Relaxed structures: Y8AsP3Sb4

In Y8AsP3Sb4, every Y atom was replaced by Ti or La. Each began in the structure of Y8AsP3Sb4, and the atoms and the lattice relaxed within its symmetry.

Y8AsP3Sb4 (I4/mmm), relaxed in HSE06:
{"group": "I4/mmm", "cell": {"a": 8.431, "c": 11.943}, "sites": [["As", "2a", 0, 0, 0], ["P", "2b", 0, 0, 0.5], ["P", "4c", 0, 0.5, 0], ["Sb", "8f", 0.25, 0.25, 0.25], ["Y", "4d", 0, 0.5, 0.25], ["Y", "4e", 0, 0, 0.2528], ["Y", "8h", 0.2479, 0.2479, 0.5]]}

Ti8AsP3Sb4 (I4/mmm), unstable to distortion according to a learned potential, relaxed in PBEsol:
{"group": "I4/mmm", "cell": {"a": 7.458, "c": 10.605}, "sites": [["As", "2a", 0, 0, 0], ["P", "2b", 0, 0, 0.5], ["P", "4c", 0, 0.5, 0], ["Sb", "8f", 0.25, 0.25, 0.25], ["Ti", "4d", 0, 0.5, 0.25], ["Ti", "4e", 0, 0, 0.2769], ["Ti", "8h", 0.231, 0.231, 0.5]]}

Ti8AsP3Sb4 (I4/mmm), unstable to distortion according to a learned potential, relaxed in HSE06:
{"group": "I4/mmm", "cell": {"a": 7.494, "c": 10.634}, "sites": [["As", "2a", 0, 0, 0], ["P", "2b", 0, 0, 0.5], ["P", "4c", 0, 0.5, 0], ["Sb", "8f", 0.25, 0.25, 0.25], ["Ti", "4d", 0, 0.5, 0.25], ["Ti", "4e", 0, 0, 0.2789], ["Ti", "8h", 0.2259, 0.2259, 0.5]]}

La8AsP3Sb4 (I4/mmm), relaxed in PBEsol:
{"group": "I4/mmm", "cell": {"a": 8.832, "c": 12.508}, "sites": [["As", "2a", 0, 0, 0], ["La", "4d", 0, 0.5, 0.25], ["La", "4e", 0, 0, 0.2524], ["La", "8h", 0.248, 0.248, 0.5], ["P", "2b", 0, 0, 0.5], ["P", "4c", 0, 0.5, 0], ["Sb", "8f", 0.25, 0.25, 0.25]]}

La8AsP3Sb4 (I4/mmm), relaxed in HSE06:
{"group": "I4/mmm", "cell": {"a": 8.937, "c": 12.658}, "sites": [["As", "2b", 0, 0, 0.5], ["La", "4d", 0, 0.5, 0.25], ["La", "4e", 0, 0, 0.2477], ["La", "8h", 0.2482, 0.2482, 0], ["P", "2a", 0, 0, 0], ["P", "4c", 0, 0.5, 0], ["Sb", "8f", 0.25, 0.25, 0.25]]}

La8AsP3Sb4 (I4/mmm), held on the lattice of Y8AsP3Sb4, relaxed in r2SCAN:
{"group": "I4/mmm", "cell": {"a": 8.455, "c": 11.975}, "sites": [["As", "2a", 0, 0, 0], ["La", "4d", 0, 0.5, 0.25], ["La", "4e", 0, 0, 0.2521], ["La", "8h", 0.2481, 0.2481, 0.5], ["P", "2b", 0, 0, 0.5], ["P", "4c", 0, 0.5, 0], ["Sb", "8f", 0.25, 0.25, 0.25]]}

La8AsP3Sb4 (I4/mmm), held on the lattice of Y8AsP3Sb4, relaxed in PBEsol:
{"group": "I4/mmm", "cell": {"a": 8.333, "c": 11.805}, "sites": [["As", "2b", 0, 0, 0.5], ["La", "4d", 0, 0.5, 0.25], ["La", "4e", 0, 0, 0.2477], ["La", "8h", 0.2479, 0.2479, 0], ["P", "2a", 0, 0, 0], ["P", "4c", 0, 0.5, 0], ["Sb", "8f", 0.25, 0.25, 0.25]]}

La8AsP3Sb4 (I4/mmm), held on the lattice of Y8AsP3Sb4, relaxed in HSE06:
{"group": "I4/mmm", "cell": {"a": 8.431, "c": 11.943}, "sites": [["As", "2b", 0, 0, 0.5], ["La", "4d", 0, 0.5, 0.25], ["La", "4e", 0, 0, 0.2478], ["La", "8h", 0.248, 0.248, 0], ["P", "2a", 0, 0, 0], ["P", "4c", 0, 0.5, 0], ["Sb", "8f", 0.25, 0.25, 0.25]]}
